Relaxed structures from a DFT study of Ta on Cd's site in CdSe (P63mc)

They can include metastable forms and reference structures, such as a clean host or a free molecule. Learned potentials proposed many of the starting structures, and made any amorphous part.

A periodic cell (Cd23Se24Ta, charge +3), relaxed in r2SCAN+rVV10:
48
Lattice="8.6326 0 -7.0431 -4.3163 7.476 -7.0431 4.3163 7.476 7.0431" pbc="T T T"
Cd 2.067 8.655 -10.545
Se 4.298 4.979 -7.934
Se 2.156 8.725 -7.936
Se 6.471 8.738 -7.933
Cd 4.216 2.557 -6.976
Cd 2.154 6.237 -7.014
Cd 6.355 6.283 -7.016
Cd 4.31 9.975 -7.019
Cd 8.638 9.958 -7.008
Cd 6.482 13.586 -7.016
Se 8.642 2.48 -4.621
Se 4.314 2.514 -4.359
Se -2.17 6.216 -4.356
Se 6.462 6.237 -4.414
Se 2.154 6.251 -4.375
Se 0.015 9.979 -4.407
Se 4.315 9.974 -4.396
Se 8.623 9.956 -4.37
Se 6.48 13.699 -4.413
Cd 0.021 4.963 -3.644
Cd 4.308 5.02 -3.527
Cd 8.607 5.089 -3.506
Cd -2.032 8.672 -3.495
Cd 2.174 8.737 -3.51
Cd 6.456 8.731 -3.518
Cd 8.613 12.44 -3.523
Cd 0.032 12.452 -3.509
Cd 4.329 12.45 -3.511
Se 4.325 4.999 -0.896
Se 8.621 4.984 -0.897
Se 2.138 8.701 -0.872
Se 6.497 8.703 -0.879
Se 0.005 12.445 -0.88
Se 4.326 12.482 -0.874
Se 1.979 1.338 -0.802
Se 0.002 4.788 -0.81
Se 10.952 8.827 -0.795
Cd 4.32 9.964 -0.056
Ta -0.001 2.497 -0.005
Cd 4.409 2.572 0.034
Cd 6.475 6.233 0.033
Cd 2.267 6.274 0.071
Cd 2.153 13.579 0.069
Se 4.315 9.955 2.611
Se 2.174 6.206 2.687
Se 6.489 6.216 2.673
Cd 2.159 8.728 3.405
Cd 6.461 8.71 3.403

A periodic cell (Cd23Se24Ta, charge +1, atomic moments summing to 1.4 μB), relaxed in r2SCAN+rVV10:
48
Lattice="8.6326 0 -7.0431 -4.3163 7.476 -7.0431 4.3163 7.476 7.0431" pbc="T T T"
Cd 2.15 8.709 -10.567
Se 4.298 4.976 -7.92
Se 2.158 8.724 -7.932
Se 6.464 8.723 -7.938
Cd 4.294 2.506 -7.006
Cd 2.151 6.235 -7.027
Cd 6.43 6.242 -7.05
Cd 8.63 9.948 -7.028
Cd 4.313 9.97 -7.023
Cd 6.476 13.668 -7.044
Se 8.632 2.498 -4.519
Se 4.316 2.498 -4.367
Se -2.155 6.225 -4.364
Se 2.155 6.238 -4.384
Se 6.471 6.236 -4.414
Se 0.007 9.972 -4.401
Se 4.318 9.975 -4.386
Se 8.632 9.96 -4.384
Se 6.481 13.709 -4.408
Cd 0.014 4.971 -3.543
Cd 4.318 5.001 -3.523
Cd 8.623 5.017 -3.529
Cd -2.136 8.722 -3.532
Cd 2.163 8.728 -3.514
Cd 6.47 8.722 -3.517
Cd 0.021 12.453 -3.507
Cd 4.329 12.465 -3.515
Cd 8.623 12.452 -3.52
Se 4.321 4.985 -0.88
Se 8.629 4.981 -0.893
Se 2.148 8.697 -0.869
Se 6.493 8.71 -0.873
Se 0.003 12.443 -0.866
Se 4.305 12.478 -0.871
Se 2.075 1.287 -0.832
Se 0.001 4.894 -0.837
Se 10.857 8.764 -0.845
Ta -0.01 2.489 -0.028
Cd 4.341 2.511 0.008
Cd 2.196 6.23 0.04
Cd 6.474 6.225 0.018
Cd 4.32 9.964 -0.038
Cd 2.145 13.67 0.041
Se 4.324 9.968 2.621
Se 2.172 6.228 2.677
Se 6.483 6.231 2.662
Cd 2.169 8.736 3.488
Cd 6.467 8.72 3.502

A periodic cell (Cd23Se24Ta, charge +2, atomic moments summing to 0.7 μB), relaxed in r2SCAN+rVV10:
48
Lattice="8.6326 0 -7.0431 -4.3163 7.476 -7.0431 4.3163 7.476 7.0431" pbc="T T T"
Cd 2.126 8.681 -10.563
Se 4.293 4.98 -7.927
Se 2.153 8.728 -7.934
Se 6.46 8.726 -7.939
Cd 4.268 2.532 -6.984
Cd 2.149 6.241 -7.019
Cd 6.396 6.253 -7.031
Cd 4.308 9.979 -7.027
Cd 8.625 9.952 -7.017
Cd 6.478 13.634 -7.03
Se 8.632 2.487 -4.584
Se 4.318 2.499 -4.353
Se -2.159 6.215 -4.357
Se 2.153 6.242 -4.379
Se 6.468 6.233 -4.412
Se 0.013 9.979 -4.411
Se 4.317 9.972 -4.395
Se 8.629 9.956 -4.376
Se 6.477 13.7 -4.414
Cd 0.024 4.96 -3.582
Cd 4.312 5.008 -3.524
Cd 8.624 5.048 -3.527
Cd -2.072 8.694 -3.516
Cd 2.168 8.731 -3.517
Cd 6.463 8.724 -3.519
Cd 8.617 12.446 -3.521
Cd 0.026 12.453 -3.507
Cd 4.328 12.453 -3.511
Se 4.325 4.998 -0.888
Se 8.624 4.994 -0.9
Se 2.134 8.696 -0.876
Se 6.5 8.713 -0.876
Se -0.001 12.445 -0.874
Se 4.313 12.477 -0.872
Se 2.021 1.306 -0.792
Se -0.019 4.821 -0.821
Se 10.927 8.825 -0.828
Cd 4.317 9.96 -0.052
Ta 0.008 2.494 -0.011
Cd 4.363 2.542 0.01
Cd 6.472 6.239 0.033
Cd 2.23 6.249 0.051
Cd 2.145 13.627 0.056
Se 4.317 9.959 2.613
Se 2.175 6.218 2.675
Se 6.486 6.228 2.676
Cd 2.166 8.73 3.46
Cd 6.46 8.723 3.455

A periodic cell (Cd47Se48Ta, charge +3), relaxed in r2SCAN+rVV10:
96
Lattice="0 0 14.0861 12.9489 7.476 0 0 14.9521 0" pbc="T T T"
Cd 4.432 2.57 0.046
Cd 6.484 6.235 0.026
Cd 4.315 9.965 0.006
Cd 6.464 13.707 0.027
Cd 10.661 13.762 0.047
Cd 8.632 17.441 -0.001
Cd 12.945 17.43 0.026
Cd 10.802 21.041 0.047
Cd 2.281 6.288 0.06
Cd 8.521 10.043 0.06
Cd 2.148 13.562 0.062
Se 0.003 2.486 2.408
Se 4.317 9.965 2.639
Se 8.636 17.441 2.633
Se 4.33 2.511 2.652
Se 2.175 6.221 2.663
Se 6.482 6.231 2.653
Se 0.002 9.958 2.653
Se 8.629 9.986 2.663
Se 2.146 13.689 2.665
Se 6.467 13.707 2.655
Se 10.767 13.7 2.653
Se 10.807 21.16 2.652
Cd 2.164 8.742 3.548
Cd 6.452 8.713 3.548
Cd 6.502 16.19 3.546
Cd 10.786 16.217 3.545
Cd 8.618 19.916 3.544
Cd 4.347 5 3.571
Cd 10.677 8.646 3.555
Cd 0 12.422 3.572
Cd 4.335 12.438 3.55
Cd 8.602 12.477 3.573
Cd 12.94 12.59 3.554
Cd 2.288 16.13 3.559
Se 2.154 1.247 6.162
Se 0 4.969 6.158
Se 4.319 4.979 6.196
Se 2.161 8.715 6.177
Se 6.477 8.722 6.178
Se 10.8 8.721 6.16
Se 0 12.456 6.197
Se 4.314 12.455 6.179
Se 8.634 12.458 6.198
Se 6.472 16.198 6.175
Se 10.791 16.188 6.175
Se 8.639 19.933 6.174
Cd 0.002 2.487 7.012
Cd 2.166 6.233 7.034
Cd 6.486 6.231 7.036
Cd 0.001 9.955 7.037
Cd 4.317 9.963 7.047
Cd 8.625 9.966 7.038
Cd 2.163 13.692 7.039
Cd 6.468 13.708 7.039
Cd 10.788 13.709 7.045
Cd 4.329 17.443 7.046
Cd 8.635 17.44 7.036
Cd 10.789 21.169 7.043
Se 0.003 2.485 9.675
Se 2.168 6.234 9.698
Se 6.487 6.231 9.677
Se 0.003 9.953 9.678
Se 4.318 9.963 9.691
Se 8.624 9.966 9.701
Se 2.164 13.69 9.702
Se 6.468 13.707 9.679
Se 10.793 13.704 9.707
Se 4.324 17.441 9.708
Se 8.635 17.439 9.681
Se 10.791 21.17 9.706
Cd 0.011 4.989 10.425
Cd 10.778 8.713 10.42
Cd 2.168 16.181 10.424
Cd 4.339 4.993 10.513
Cd 2.161 8.735 10.548
Cd 6.459 8.71 10.546
Cd 0.002 12.429 10.516
Cd 4.334 12.444 10.545
Cd 8.614 12.469 10.514
Cd 6.493 16.188 10.541
Cd 10.79 16.209 10.536
Cd 8.619 19.919 10.538
Se 4.321 4.989 13.168
Se 8.63 4.997 13.192
Se 2.142 8.713 13.199
Se 6.489 8.715 13.198
Se 0.003 12.448 13.169
Se 4.315 12.473 13.197
Se 8.621 12.459 13.168
Se 6.462 16.184 13.194
Se 10.803 16.186 13.19
Se 1.987 1.338 13.285
Se -0.001 4.783 13.284
Se 10.965 8.821 13.278
Ta 0.003 2.491 14.073

A periodic cell (Cd47Se48Ta, charge +1, atomic moments summing to 1.4 μB), relaxed in r2SCAN+rVV10:
96
Lattice="0 0 14.0861 12.9489 7.476 0 0 14.9521 0" pbc="T T T"
Cd 4.343 2.515 0.019
Cd 2.195 6.234 0.031
Cd 6.479 6.231 0.015
Cd -0.001 9.958 0.015
Cd 4.316 9.965 0.007
Cd 8.61 9.989 0.03
Cd 2.144 13.668 0.031
Cd 6.467 13.705 0.016
Cd 10.75 13.713 0.012
Cd 8.63 17.442 0.001
Cd 10.799 21.144 0.015
Se 0.001 2.495 2.508
Se 4.318 9.969 2.648
Se 10.78 13.707 2.648
Se 8.633 17.445 2.644
Se 4.323 2.5 2.654
Se 2.168 6.23 2.663
Se 6.478 6.232 2.654
Se 0.001 9.965 2.655
Se 8.631 9.974 2.662
Se 2.154 13.7 2.663
Se 6.473 13.707 2.655
Se 10.796 21.176 2.65
Cd 4.33 4.989 3.547
Cd 2.162 8.731 3.538
Cd 6.467 8.72 3.537
Cd 10.774 8.708 3.517
Cd 4.322 12.454 3.539
Cd 8.624 12.468 3.545
Cd 12.944 12.489 3.514
Cd 2.181 16.19 3.514
Cd 6.483 16.197 3.533
Cd 10.788 16.204 3.532
Cd 8.63 19.932 3.532
Cd 12.946 19.924 3.545
Se 2.154 1.25 6.151
Se 0.001 4.977 6.151
Se 4.319 4.983 6.186
Se 2.161 8.719 6.178
Se 6.477 8.725 6.177
Se 10.801 8.726 6.153
Se 0 12.459 6.184
Se 4.314 12.46 6.179
Se 8.634 12.461 6.184
Se 6.473 16.2 6.174
Se 10.792 16.193 6.174
Se 8.639 19.938 6.173
Cd 0.004 2.494 7.031
Cd 2.157 6.227 7.043
Cd 6.481 6.232 7.045
Cd 10.792 6.234 7.046
Cd 0.001 9.963 7.045
Cd 8.637 9.966 7.04
Cd 2.158 13.711 7.043
Cd 6.472 13.707 7.045
Cd 10.796 13.704 7.048
Cd 4.315 17.441 7.047
Cd 8.634 17.444 7.042
Cd 4.317 9.968 7.053
Se 0.005 2.491 9.68
Se 2.158 6.23 9.695
Se 6.477 6.231 9.69
Se 10.791 6.235 9.698
Se 0.003 9.964 9.69
Se 4.318 9.967 9.7
Se 8.635 9.963 9.693
Se 2.162 13.707 9.695
Se 6.473 13.705 9.69
Se 10.799 13.702 9.699
Se 4.314 17.439 9.699
Se 8.634 17.443 9.69
Cd 0.008 4.981 10.542
Cd 4.324 4.986 10.55
Cd 10.793 8.727 10.535
Cd 0.001 12.453 10.549
Cd 8.629 12.461 10.548
Cd 2.158 16.194 10.544
Cd 2.16 8.725 10.567
Cd 6.473 8.719 10.566
Cd 4.321 12.457 10.566
Cd 6.481 16.195 10.559
Cd 10.792 16.201 10.557
Cd 8.63 19.932 10.557
Se 4.324 4.986 13.199
Se 8.636 4.991 13.207
Se 2.154 8.707 13.216
Se 6.487 8.722 13.215
Se 10.87 8.767 13.247
Se 0 12.447 13.198
Se 4.305 12.467 13.215
Se 8.62 12.458 13.198
Se 6.463 16.195 13.209
Se 10.793 16.188 13.207
Se 2.077 1.289 13.254
Se 0.001 4.89 13.252
Ta 12.946 9.965 14.05

A periodic cell (Cd47Se48Ta, charge +2, atomic moments summing to 0.7 μB), relaxed in r2SCAN+rVV10:
96
Lattice="0 0 14.0861 12.9489 7.476 0 0 14.9521 0" pbc="T T T"
Cd 4.38 2.542 0.027
Cd 6.476 6.232 0.023
Cd 2.234 6.252 0.037
Cd 4.319 9.956 0.003
Cd 2.14 13.609 0.046
Cd 6.467 13.701 0.028
Cd 10.703 13.732 0.045
Cd 12.939 17.433 0.025
Cd 10.803 21.104 0.037
Cd 8.578 10.014 0.053
Se 0.018 2.493 2.459
Se 4.335 2.507 2.649
Se 4.325 9.964 2.643
Se 8.64 17.441 2.638
Se 2.181 6.23 2.654
Se 6.484 6.231 2.656
Se 0.003 9.959 2.659
Se 8.643 9.974 2.67
Se 2.152 13.69 2.667
Se 6.474 13.703 2.662
Se 10.783 13.696 2.666
Se 10.804 21.17 2.654
Cd 0.015 5.054 3.53
Cd 2.169 8.737 3.54
Cd 6.471 8.717 3.542
Cd 10.759 8.684 3.526
Cd 4.33 12.444 3.546
Cd 2.253 16.155 3.539
Cd 6.498 16.192 3.539
Cd 10.79 16.204 3.543
Cd 8.628 19.922 3.537
Cd 4.342 4.994 3.56
Cd 0 12.433 3.563
Cd 8.618 12.466 3.565
Se 2.154 1.248 6.157
Se 0.004 4.969 6.153
Se 4.321 4.978 6.193
Se 2.166 8.714 6.176
Se 6.481 8.723 6.178
Se 10.806 8.723 6.152
Se 0.006 12.457 6.196
Se 4.315 12.456 6.183
Se 8.639 12.457 6.198
Se 6.474 16.199 6.176
Se 10.793 16.187 6.18
Se 8.643 19.932 6.173
Cd 0.003 2.489 7.029
Cd 2.161 6.227 7.043
Cd 6.488 6.231 7.039
Cd 0.005 9.956 7.042
Cd 8.638 9.961 7.046
Cd 6.473 13.707 7.044
Cd 8.637 17.44 7.044
Cd 10.793 21.179 7.046
Cd 4.321 9.963 7.053
Cd 2.165 13.703 7.055
Cd 10.799 13.702 7.056
Cd 4.322 17.439 7.056
Se 0.008 2.487 9.685
Se 2.163 6.233 9.701
Se 6.487 6.232 9.684
Se 0.004 9.956 9.687
Se 4.321 9.964 9.7
Se 8.637 9.958 9.703
Se 2.169 13.704 9.716
Se 6.475 13.703 9.689
Se 10.806 13.699 9.714
Se 4.323 17.435 9.716
Se 8.637 17.438 9.691
Se 10.791 21.175 9.701
Cd 0.019 4.98 10.505
Cd 4.335 4.991 10.527
Cd 10.794 8.712 10.497
Cd 0.003 12.441 10.532
Cd 8.628 12.459 10.534
Cd 2.164 16.194 10.499
Cd 2.163 8.731 10.563
Cd 6.471 8.714 10.562
Cd 4.334 12.448 10.568
Cd 6.493 16.185 10.562
Cd 10.794 16.203 10.557
Cd 8.627 19.924 10.553
Se 4.321 4.987 13.18
Se 8.636 5.006 13.205
Se 2.141 8.703 13.213
Se 6.497 8.716 13.212
Se 10.924 8.817 13.247
Se 4.311 12.463 13.217
Se 8.618 12.456 13.188
Se 6.462 16.189 13.212
Se 10.795 16.182 13.208
Se 12.941 19.921 13.185
Se 2.041 1.287 13.301
Se 12.913 12.311 13.275
Ta 0.014 2.488 14.064
Cd 8.633 17.448 14.084

A periodic cell (Cd23Se24Ta, charge +3), relaxed in HSE06:
48
Lattice="8.6326 0 -7.0431 -4.3163 7.476 -7.0431 4.3163 7.476 7.0431" pbc="T T T"
Cd 2.06 8.648 -10.545
Se 4.298 4.981 -7.93
Se 2.155 8.722 -7.941
Se 6.467 8.734 -7.938
Ta 8.623 2.485 -7.049
Cd 4.207 2.563 -6.974
Cd 2.152 6.236 -7.015
Cd 6.348 6.288 -7.017
Cd 0.102 10.048 -7.009
Cd 4.308 9.972 -7.021
Cd 8.633 9.954 -7.01
Cd 6.48 13.574 -7.015
Se 8.643 2.488 -4.636
Se 4.317 2.516 -4.357
Se -2.168 6.219 -4.353
Se 6.463 6.238 -4.417
Se 2.155 6.252 -4.374
Se 0.016 9.982 -4.408
Se 4.32 9.976 -4.396
Se 8.624 9.957 -4.369
Se 6.484 13.701 -4.413
Cd 0.023 4.964 -3.653
Cd 4.309 5.023 -3.523
Cd 8.608 5.106 -3.506
Cd -2.024 8.672 -3.497
Cd 2.178 8.74 -3.51
Cd 6.458 8.729 -3.516
Cd 4.333 12.449 -3.51
Cd 8.613 12.438 -3.52
Cd 0.039 12.453 -3.507
Se 4.32 4.995 -0.89
Se 8.621 4.982 -0.9
Se 2.131 8.698 -0.869
Se 6.499 8.702 -0.874
Se 0.002 12.444 -0.876
Se 4.318 12.484 -0.869
Se 1.965 1.347 -0.797
Se 0 4.767 -0.8
Se 10.962 8.83 -0.797
Cd 4.317 9.961 -0.061
Cd 6.475 6.231 0.032
Cd 2.274 6.277 0.076
Cd 2.147 13.569 0.073
Se 4.318 9.96 2.611
Se 2.177 6.209 2.69
Se 6.494 6.221 2.673
Cd 2.162 8.731 3.392
Cd 6.463 8.713 3.392

A periodic cell (Cd23Se24Ta, charge +2, net moment 1 μB), relaxed in HSE06:
48
Lattice="8.6326 0 -7.0431 -4.3163 7.476 -7.0431 4.3163 7.476 7.0431" pbc="T T T"
Cd 2.127 8.676 -10.564
Se 4.292 4.978 -7.922
Se 2.152 8.726 -7.94
Se 6.455 8.725 -7.94
Cd 4.255 2.536 -6.98
Cd 2.146 6.238 -7.023
Cd 6.385 6.261 -7.027
Cd 8.62 9.949 -7.019
Cd 4.305 9.978 -7.026
Cd 6.478 13.627 -7.028
Se 8.642 2.49 -4.566
Se -2.158 6.216 -4.355
Se 2.156 6.245 -4.381
Se 6.471 6.235 -4.409
Se 0.016 9.982 -4.412
Se 4.322 9.975 -4.394
Se 8.632 9.957 -4.378
Se 6.481 13.7 -4.412
Se 4.321 2.502 -4.35
Cd 0.027 4.963 -3.593
Cd 4.315 5.012 -3.524
Cd 8.627 5.056 -3.526
Cd -2.06 8.691 -3.513
Cd 2.172 8.734 -3.517
Cd 6.468 8.725 -3.516
Cd 8.619 12.443 -3.518
Cd 0.028 12.455 -3.508
Cd 4.33 12.454 -3.51
Se 4.32 4.997 -0.885
Se 8.625 4.992 -0.9
Se 2.13 8.695 -0.873
Se 6.499 8.712 -0.872
Se -0.006 12.442 -0.873
Se 4.308 12.475 -0.868
Se 2.036 1.289 -0.785
Se -0.036 4.836 -0.828
Se 10.903 8.823 -0.841
Cd 4.315 9.958 -0.053
Ta 0.001 2.488 -0.016
Cd 4.371 2.544 0.01
Cd 6.474 6.236 0.028
Cd 2.23 6.252 0.05
Cd 2.141 13.611 0.059
Se 4.321 9.964 2.613
Se 2.176 6.222 2.673
Se 6.489 6.233 2.673
Cd 2.17 8.733 3.45
Cd 6.462 8.724 3.449

A periodic cell (Cd23Se24Ta, charge +1, net moment 2 μB), relaxed in HSE06:
48
Lattice="8.6326 0 -7.0431 -4.3163 7.476 -7.0431 4.3163 7.476 7.0431" pbc="T T T"
Cd 2.15 8.709 -10.567
Se 4.298 4.976 -7.92
Se 2.158 8.724 -7.932
Se 6.464 8.723 -7.938
Cd 4.294 2.506 -7.006
Cd 2.151 6.235 -7.027
Cd 6.43 6.242 -7.05
Cd 8.63 9.948 -7.028
Cd 4.313 9.97 -7.023
Cd 6.476 13.668 -7.044
Se 8.632 2.498 -4.519
Se 4.316 2.498 -4.367
Se -2.155 6.225 -4.364
Se 2.155 6.238 -4.384
Se 6.471 6.236 -4.414
Se 0.007 9.972 -4.401
Se 4.318 9.975 -4.386
Se 8.632 9.96 -4.384
Se 6.481 13.709 -4.408
Cd 0.014 4.971 -3.543
Cd 4.318 5.001 -3.523
Cd 8.623 5.017 -3.529
Cd -2.136 8.722 -3.532
Cd 2.163 8.728 -3.514
Cd 6.47 8.722 -3.517
Cd 0.021 12.453 -3.507
Cd 4.329 12.465 -3.515
Cd 8.623 12.452 -3.52
Se 4.321 4.985 -0.88
Se 8.629 4.981 -0.893
Se 2.148 8.697 -0.869
Se 6.493 8.71 -0.873
Se 0.003 12.443 -0.866
Se 4.305 12.478 -0.871
Se 2.075 1.287 -0.832
Se 0.001 4.894 -0.837
Se 10.857 8.764 -0.845
Ta -0.01 2.489 -0.028
Cd 4.341 2.511 0.008
Cd 2.196 6.23 0.04
Cd 6.474 6.225 0.018
Cd 4.32 9.964 -0.038
Cd 2.145 13.67 0.041
Se 4.324 9.968 2.621
Se 2.172 6.228 2.677
Se 6.483 6.231 2.662
Cd 2.169 8.736 3.488
Cd 6.467 8.72 3.502

A periodic cell (Cd23Se24Ta, charge +3), relaxed in DD-RSH-CAM:
48
Lattice="8.6326 0 -7.0431 -4.3163 7.476 -7.0431 4.3163 7.476 7.0431" pbc="T T T"
Cd 2.061 8.646 -10.546
Se 4.297 4.981 -7.929
Se 2.157 8.721 -7.941
Se 6.466 8.736 -7.94
Ta 8.626 2.489 -7.049
Cd 4.203 2.564 -6.972
Cd 2.152 6.236 -7.014
Cd 6.347 6.29 -7.019
Cd 0.104 10.046 -7.011
Cd 4.308 9.971 -7.019
Cd 8.629 9.954 -7.01
Cd 6.476 13.569 -7.016
Se 8.642 2.488 -4.633
Se 4.32 2.519 -4.354
Se -2.17 6.221 -4.35
Se 6.463 6.238 -4.418
Se 2.156 6.255 -4.372
Se 0.018 9.983 -4.41
Se 4.321 9.976 -4.395
Se 8.623 9.957 -4.368
Se 6.485 13.7 -4.414
Cd 0.023 4.966 -3.657
Cd 4.31 5.026 -3.521
Cd 8.609 5.108 -3.507
Cd -2.023 8.675 -3.499
Cd 2.178 8.743 -3.509
Cd 6.458 8.728 -3.515
Cd 4.335 12.448 -3.509
Cd 8.613 12.437 -3.519
Cd 0.042 12.452 -3.507
Se 4.319 4.995 -0.889
Se 8.617 4.979 -0.901
Se 2.128 8.697 -0.868
Se 6.498 8.699 -0.872
Se 0.001 12.444 -0.876
Se 4.317 12.485 -0.867
Se 1.969 1.343 -0.799
Se -0.001 4.772 -0.802
Se 10.959 8.827 -0.798
Cd 4.315 9.96 -0.066
Cd 6.475 6.228 0.033
Cd 2.274 6.277 0.077
Cd 2.146 13.567 0.076
Se 4.319 9.961 2.608
Se 2.18 6.209 2.693
Se 6.497 6.222 2.675
Cd 2.164 8.732 3.388
Cd 6.464 8.714 3.388

A periodic cell (Cd23Se24Ta, charge +2, net moment 1 μB), relaxed in DD-RSH-CAM:
48
Lattice="8.6326 0 -7.0431 -4.3163 7.476 -7.0431 4.3163 7.476 7.0431" pbc="T T T"
Cd 2.13 8.678 -10.567
Se 4.293 4.977 -7.921
Se 2.152 8.726 -7.942
Se 6.455 8.726 -7.941
Cd 4.259 2.534 -6.981
Cd 2.147 6.238 -7.023
Cd 6.385 6.261 -7.029
Cd 8.62 9.95 -7.019
Cd 4.305 9.978 -7.026
Cd 6.477 13.632 -7.03
Se 8.646 2.491 -4.571
Se -2.158 6.218 -4.353
Se 2.155 6.244 -4.38
Se 6.472 6.233 -4.41
Se 0.015 9.981 -4.414
Se 4.322 9.974 -4.393
Se 8.632 9.957 -4.378
Se 6.482 13.702 -4.413
Se 4.321 2.502 -4.349
Cd 0.026 4.963 -3.589
Cd 4.315 5.012 -3.524
Cd 8.628 5.053 -3.527
Cd -2.063 8.694 -3.514
Cd 2.171 8.734 -3.516
Cd 6.468 8.724 -3.516
Cd 8.619 12.442 -3.518
Cd 0.028 12.455 -3.508
Cd 4.331 12.455 -3.51
Se 4.319 4.996 -0.884
Se 8.626 4.991 -0.901
Se 2.129 8.694 -0.871
Se 6.501 8.712 -0.87
Se -0.007 12.443 -0.872
Se 4.308 12.477 -0.867
Se 2.03 1.286 -0.781
Se -0.039 4.834 -0.823
Se 10.909 8.824 -0.844
Cd 4.314 9.958 -0.053
Ta 0.001 2.49 -0.016
Cd 4.369 2.542 0.007
Cd 2.226 6.249 0.049
Cd 6.474 6.235 0.028
Cd 2.141 13.612 0.06
Se 4.322 9.964 2.614
Se 2.176 6.222 2.674
Se 6.489 6.234 2.674
Cd 2.17 8.733 3.45
Cd 6.463 8.725 3.454

A periodic cell (Cd23Se24Ta, charge +1, net moment 2 μB), relaxed in DD-RSH-CAM:
48
Lattice="8.6326 0 -7.0431 -4.3163 7.476 -7.0431 4.3163 7.476 7.0431" pbc="T T T"
Cd 2.15 8.709 -10.567
Se 4.298 4.976 -7.92
Se 2.158 8.724 -7.932
Se 6.464 8.723 -7.938
Cd 4.294 2.506 -7.006
Cd 2.151 6.235 -7.027
Cd 6.43 6.242 -7.05
Cd 8.63 9.948 -7.028
Cd 4.313 9.97 -7.023
Cd 6.476 13.668 -7.044
Se 8.632 2.498 -4.519
Se 4.316 2.498 -4.367
Se -2.155 6.225 -4.364
Se 2.155 6.238 -4.384
Se 6.471 6.236 -4.414
Se 0.007 9.972 -4.401
Se 4.318 9.975 -4.386
Se 8.632 9.96 -4.384
Se 6.481 13.709 -4.408
Cd 0.014 4.971 -3.543
Cd 4.318 5.001 -3.523
Cd 8.623 5.017 -3.529
Cd -2.136 8.722 -3.532
Cd 2.163 8.728 -3.514
Cd 6.47 8.722 -3.517
Cd 0.021 12.453 -3.507
Cd 4.329 12.465 -3.515
Cd 8.623 12.452 -3.52
Se 4.321 4.985 -0.88
Se 8.629 4.981 -0.893
Se 2.148 8.697 -0.869
Se 6.493 8.71 -0.873
Se 0.003 12.443 -0.866
Se 4.305 12.478 -0.871
Se 2.075 1.287 -0.832
Se 0.001 4.894 -0.837
Se 10.857 8.764 -0.845
Ta -0.01 2.489 -0.028
Cd 4.341 2.511 0.008
Cd 2.196 6.23 0.04
Cd 6.474 6.225 0.018
Cd 4.32 9.964 -0.038
Cd 2.145 13.67 0.041
Se 4.324 9.968 2.621
Se 2.172 6.228 2.677
Se 6.483 6.231 2.662
Cd 2.169 8.736 3.488
Cd 6.467 8.72 3.502
